Relaxed structures: MnSeO4

In MnSeO4, the spins of the Mn atoms were started parallel, alternating in sign from one plane of Mn to the next, or absent. Indices refer to the conventional cell of the ordered crystal (Cmcm). The atoms, the lattice and the sizes of the moments relaxed in each state.

MnSeO4 (Cmcm), spins ferromagnetic, relaxed in r2SCAN (VASP):
{"group": "Cmcm", "cell": {"a": 5.574, "b": 8.352, "c": 6.773}, "sites": [["Mn", "4a", 0, 0, 0], ["O", "8f", 0, 0.2472, 0.0469], ["O", "8g", 0.2447, 0.4712, 0.25], ["Se", "4c", 0, 0.3537, 0.25]]}

MnSeO4 (Cmcm), spins ferromagnetic, relaxed in PBE (Quantum ESPRESSO):
{"group": "Cmcm", "cell": {"a": 5.624, "b": 8.495, "c": 6.918}, "sites": [["Mn", "4a", 0, 0, 0], ["O", "8f", 0, 0.2413, 0.0498], ["O", "8g", 0.2456, 0.4655, 0.25], ["Se", "4c", 0, 0.3485, 0.25]]}

MnSeO4 (Cmcm), spins ferromagnetic, relaxed in RPBE+U (VASP):
{"group": "Cmcm", "cell": {"a": 5.676, "b": 8.664, "c": 7.157}, "sites": [["Mn", "4a", 0, 0, 0], ["O", "8f", 0, 0.2437, 0.0547], ["O", "8g", 0.2436, 0.4632, 0.25], ["Se", "4c", 0, 0.3478, 0.25]]}

MnSeO4 (Cmcm), spins ferromagnetic, relaxed in SCAN (VASP):
{"group": "Cmcm", "cell": {"a": 5.567, "b": 8.315, "c": 6.734}, "sites": [["Mn", "4a", 0, 0, 0], ["O", "8f", 0, 0.2472, 0.0454], ["O", "8g", 0.246, 0.4722, 0.25], ["Se", "4c", 0, 0.3543, 0.25]]}

MnSeO4 (Cmcm), spins alternating (001) planes, relaxed in r2SCAN (VASP):
{"group": "Cmcm", "cell": {"a": 5.578, "b": 8.359, "c": 6.74}, "sites": [["Mn", "4a", 0, 0, 0], ["O", "8f", 0, 0.2464, 0.5461], ["O", "8g", 0.2451, 0.4707, 0.75], ["Se", "4c", 0, 0.3535, 0.75]]}

MnSeO4 (started in Cmcm), spins alternating (001) planes, relaxed in PBE (Quantum ESPRESSO):
{"group": "C2/m", "cell": {"a": 8.501, "b": 5.63, "c": 6.854, "beta": 90.01}, "sites": [["Mn", "2a", 0, 0, 0], ["Mn", "2c", 0, 0, 0.5], ["O", "4i", 0.2402, 0, 0.0485], ["O", "4i", 0.2403, 0, 0.4515], ["O", "8j", 0.0347, 0.2533, 0.75], ["Se", "4i", 0.1516, 0.5, 0.75]]}

MnSeO4 (Cmcm), spins alternating (001) planes, relaxed in RPBE+U (VASP):
{"group": "Cmcm", "cell": {"a": 5.677, "b": 8.666, "c": 7.144}, "sites": [["Mn", "4a", 0, 0, 0], ["O", "8f", 0, 0.2435, 0.0544], ["O", "8g", 0.2437, 0.4631, 0.25], ["Se", "4c", 0, 0.3477, 0.25]]}

MnSeO4 (Cmcm), spins alternating (001) planes, relaxed in SCAN (VASP):
{"group": "Cmcm", "cell": {"a": 5.577, "b": 8.319, "c": 6.693}, "sites": [["Mn", "4a", 0, 0, 0], ["O", "8f", 0, 0.2466, 0.0445], ["O", "8g", 0.2463, 0.4721, 0.25], ["Se", "4c", 0, 0.3543, 0.25]]}

MnSeO4 (Cmcm), no spin, relaxed in r2SCAN (VASP):
{"group": "Cmcm", "cell": {"a": 6.555, "b": 7.307, "c": 5.726}, "sites": [["Mn", "4a", 0, 0, 0], ["O", "8f", 0, 0.268, 0.0151], ["O", "8g", 0.1756, 0.0164, 0.75], ["Se", "4c", 0, 0.4044, 0.25]]}

MnSeO4 (Cmcm), no spin, relaxed in PBE (Quantum ESPRESSO):
{"group": "Cmcm", "cell": {"a": 6.739, "b": 7.651, "c": 5.691}, "sites": [["Mn", "4a", 0, 0, 0], ["O", "8f", 0, 0.2604, 0.0107], ["O", "8g", 0.1736, 0.0144, 0.75], ["Se", "4c", 0, 0.3895, 0.25]]}

MnSeO4 (Cmcm), no spin, relaxed in SCAN (VASP):
{"group": "Cmcm", "cell": {"a": 6.491, "b": 7.157, "c": 5.787}, "sites": [["Mn", "4a", 0, 0, 0], ["O", "8f", 0, 0.2724, 0.0169], ["O", "8g", 0.1764, 0.0173, 0.75], ["Se", "4c", 0, 0.4126, 0.25]]}
